Relaxed structures: MgTi2C

One point defect at a time was put into MgTi2C: Mg vacancy; Mg-on-Ti antisite. The perfect cell has 28 atoms. Its lattice was held, and the atoms relaxed.

MgTi2C (R-3m), relaxed in r2SCAN+D3(BJ):
{"group": "R-3m", "cell": {"a": 3.071, "c": 22.095}, "sites": [["C", "3b", 0, 0, 0.5], ["Mg", "3a", 0, 0, 0], ["Ti", "6c", 0, 0, 0.2176]]}

A neutral Mg vacancy in MgTi2C (R-3m), 28-atom cell, relaxed in r2SCAN:
{"group": "R-3", "cell": {"a": 8.172, "c": 22.3}, "sites": [["C", "3b", 0, 0, 0.5], ["C", "18f", 0.0467, 0.8091, 0.1662], ["Mg", "18f", 0.0522, 0.8071, 0.6666], ["Ti", "6c", 0, 0, 0.217], ["Ti", "18f", 0.0471, 0.8073, 0.8836], ["Ti", "18f", 0.0486, 0.8109, 0.4495]]}

A neutral Mg vacancy in MgTi2C (R-3m), 28-atom cell, relaxed in PBEsol:
{"group": "R-3", "cell": {"a": 8.119, "c": 22.107}, "sites": [["C", "3b", 0, 0, 0.5], ["C", "18f", 0.0467, 0.2378, 0.1662], ["Mg", "18f", 0.0532, 0.2462, 0.6665], ["Ti", "6c", 0, 0, 0.2172], ["Ti", "18f", 0.047, 0.2392, 0.8837], ["Ti", "18f", 0.049, 0.2379, 0.4495]]}

A neutral Mg vacancy in MgTi2C (R-3m), 28-atom cell, relaxed in r2SCAN+D3(BJ):
{"group": "R-3", "cell": {"a": 8.125, "c": 22.095}, "sites": [["C", "3b", 0, 0, 0.5], ["C", "18f", 0.0466, 0.8089, 0.1662], ["Mg", "18f", 0.0523, 0.8071, 0.6666], ["Ti", "6c", 0, 0, 0.2176], ["Ti", "18f", 0.047, 0.8077, 0.8843], ["Ti", "18f", 0.0488, 0.811, 0.4489]]}

A neutral Mg-on-Ti antisite in MgTi2C (R-3m), 28-atom cell, relaxed in r2SCAN:
{"group": "R3", "cell": {"a": 8.172, "c": 22.3}, "sites": [["C", "3a", 0, 0, 0.4989], ["C", "9b", 0.0484, 0.8026, 0.1648], ["C", "9b", 0.1388, 0.4283, 0.5001], ["Mg", "3a", 0, 0, 0], ["Mg", "3a", 0, 0, 0.2227], ["Mg", "9b", 0.0484, 0.8109, 0.6667], ["Mg", "9b", 0.1408, 0.4248, 0.0017], ["Ti", "3a", 0, 0, 0.7829], ["Ti", "9b", 0.0425, 0.8072, 0.8832], ["Ti", "9b", 0.0528, 0.8139, 0.4482], ["Ti", "9b", 0.1467, 0.4308, 0.2164], ["Ti", "9b", 0.1468, 0.4335, 0.7841]]}

A neutral Mg-on-Ti antisite in MgTi2C (R-3m), 28-atom cell, relaxed in PBEsol:
{"group": "R3", "cell": {"a": 8.119, "c": 22.107}, "sites": [["C", "3a", 0, 0, 0.5012], ["C", "9b", 0.044, 0.2383, 0.1666], ["C", "9b", 0.1361, 0.7149, 0.5018], ["Mg", "3a", 0, 0, 0.0001], ["Mg", "3a", 0, 0, 0.777], ["Mg", "9b", 0.0495, 0.2421, 0.6648], ["Mg", "9b", 0.1442, 0.7151, 0.9999], ["Ti", "3a", 0, 0, 0.2171], ["Ti", "9b", 0.0465, 0.2333, 0.8828], ["Ti", "9b", 0.0491, 0.236, 0.4503], ["Ti", "9b", 0.1405, 0.7096, 0.7834], ["Ti", "9b", 0.1476, 0.7197, 0.2185]]}

A neutral Mg-on-Ti antisite in MgTi2C (R-3m), 28-atom cell, relaxed in r2SCAN+D3(BJ):
{"group": "R3", "cell": {"a": 8.125, "c": 22.095}, "sites": [["C", "3a", 0, 0, 0.4989], ["C", "9b", 0.0484, 0.8028, 0.1648], ["C", "9b", 0.1389, 0.4282, 0.5002], ["Mg", "3a", 0, 0, 0], ["Mg", "3a", 0, 0, 0.223], ["Mg", "9b", 0.0487, 0.8112, 0.6668], ["Mg", "9b", 0.141, 0.425, 0.0015], ["Ti", "3a", 0, 0, 0.7824], ["Ti", "9b", 0.0427, 0.8072, 0.8838], ["Ti", "9b", 0.0528, 0.8138, 0.4477], ["Ti", "9b", 0.1465, 0.433, 0.7835], ["Ti", "9b", 0.1467, 0.4306, 0.217]]}
